Relaxed structures: La2MnSnO6

A uniaxial stress strained La2MnSnO6 along [100]. Positive strain is tensile. Indices refer to the conventional cell of the ordered crystal (C2/m). The atoms and the rest of the lattice relaxed, so that the only stress is the imposed one.

La2MnSnO6 (C2/m), -2% uniaxial strain along [100], spin-polarized, relaxed in PBEsol (Quantum ESPRESSO):
{"group": "C2/m", "cell": {"a": 9.777, "b": 5.7, "c": 5.728, "beta": 124.38}, "sites": [["La", "4i", 0.248, 0, 0.7313], ["Mn", "2a", 0, 0, 0], ["O", "4i", 0.2438, 0.5, 0.8529], ["O", "8j", 0.0633, 0.2495, 0.3176], ["Sn", "2d", 0, 0.5, 0.5]]}

La2MnSnO6 (C2/m), -1% uniaxial strain along [100], spin-polarized, relaxed in PBEsol (Quantum ESPRESSO):
{"group": "C2/m", "cell": {"a": 9.877, "b": 5.687, "c": 5.728, "beta": 124.71}, "sites": [["La", "4i", 0.2493, 0.5, 0.7317], ["Mn", "2b", 0, 0.5, 0], ["O", "4i", 0.2436, 0, 0.8529], ["O", "8j", 0.0635, 0.25, 0.3175], ["Sn", "2c", 0, 0, 0.5]]}

La2MnSnO6 (C2/m), +1% uniaxial strain along [100], spin-polarized, relaxed in PBEsol (Quantum ESPRESSO):
{"group": "C2/m", "cell": {"a": 9.966, "b": 5.66, "c": 5.731, "beta": 124.43}, "sites": [["La", "4i", 0.2483, 0.5, 0.7294], ["Mn", "2c", 0, 0, 0.5], ["O", "4i", 0.2428, 0.5, 0.1326], ["O", "8j", 0.0639, 0.2507, 0.3103], ["Sn", "2b", 0, 0.5, 0]]}

La2MnSnO6 (C2/m), +2% uniaxial strain along [100], spin-polarized, relaxed in PBEsol (Quantum ESPRESSO):
{"group": "C2/m", "cell": {"a": 9.957, "b": 5.646, "c": 5.734, "beta": 123.82}, "sites": [["La", "4i", 0.2471, 0.5, 0.7276], ["Mn", "2c", 0, 0, 0.5], ["O", "4i", 0.2422, 0.5, 0.1315], ["O", "8j", 0.0641, 0.2511, 0.3107], ["Sn", "2b", 0, 0.5, 0]]}

La2MnSnO6 (C2/m), +2% uniaxial strain along [100], other dimensions held, spin-polarized, relaxed in PBEsol (Quantum ESPRESSO):
{"group": "C2/m", "cell": {"a": 10.004, "b": 5.674, "c": 5.767, "beta": 124.15}, "sites": [["La", "4i", 0.2476, 0.5, 0.7276], ["Mn", "2c", 0, 0, 0.5], ["O", "4i", 0.2417, 0.5, 0.1298], ["O", "8j", 0.0647, 0.2511, 0.3108], ["Sn", "2b", 0, 0.5, 0]]}
